Relaxed structures: CoFe

In CoFe, one Fe atom in 16 was replaced by Zn or Rh. All runs used one cell of 32 atoms, in which the atoms and the lattice relaxed.

Zn substituting for Fe in CoFe (R-3m), 1 in 16, spin-polarized, relaxed in PBE (VASP):
{"group": "R-3m", "cell": {"a": 10.137, "c": 12.255}, "sites": [["Co", "3a", 0, 0, 0], ["Co", "9e", 0, 0.5, 0], ["Co", "18f", 0, 0.2503, 0], ["Co", "18h", 0.0837, 0.1674, 0.6686], ["Fe", "9d", 0, 0.5, 0.5], ["Fe", "18g", 0, 0.2504, 0.5], ["Fe", "18h", 0.0837, 0.1674, 0.1658], ["Zn", "3b", 0, 0, 0.5]]}

Rh substituting for Fe in CoFe (R-3m), 1 in 16, spin-polarized, relaxed in PBE (VASP):
{"group": "R-3m", "cell": {"a": 10.174, "c": 12.278}, "sites": [["Co", "3a", 0, 0, 0], ["Co", "9e", 0, 0.5, 0], ["Co", "18f", 0, 0.25, 0], ["Co", "18h", 0.084, 0.1681, 0.6692], ["Fe", "9d", 0, 0.5, 0.5], ["Fe", "18g", 0, 0.2513, 0.5], ["Fe", "18h", 0.0834, 0.1667, 0.1661], ["Rh", "3b", 0, 0, 0.5]]}
